Relaxed structures: YInGaN3

In YInGaN3, every Ga atom was replaced by B or Al. Each began in the structure of YInGaN3, and the atoms and the lattice relaxed within its symmetry.

YInAlN3 (I4mm), unstable to distortion according to a learned potential, relaxed in PBE (VASP):
{"group": "I4mm", "cell": {"a": 3.335, "c": 13.412}, "sites": [["Al", "2a", 0, 0, 0.3339], ["In", "2a", 0, 0, 0.9949], ["N", "2a", 0, 0, 0.181], ["N", "2a", 0, 0, 0.485], ["N", "2a", 0, 0, 0.8356], ["Y", "2a", 0, 0, 0.6697]]}

YInAlN3 (I4mm), held on the lattice of YInGaN3, relaxed in PBE (VASP):
{"group": "I4mm", "cell": {"a": 3.38, "c": 13.478}, "sites": [["Al", "2a", 0, 0, 0.3339], ["In", "2a", 0, 0, 0.9944], ["N", "2a", 0, 0, 0.1812], ["N", "2a", 0, 0, 0.4846], ["N", "2a", 0, 0, 0.8356], ["Y", "2a", 0, 0, 0.6703]]}
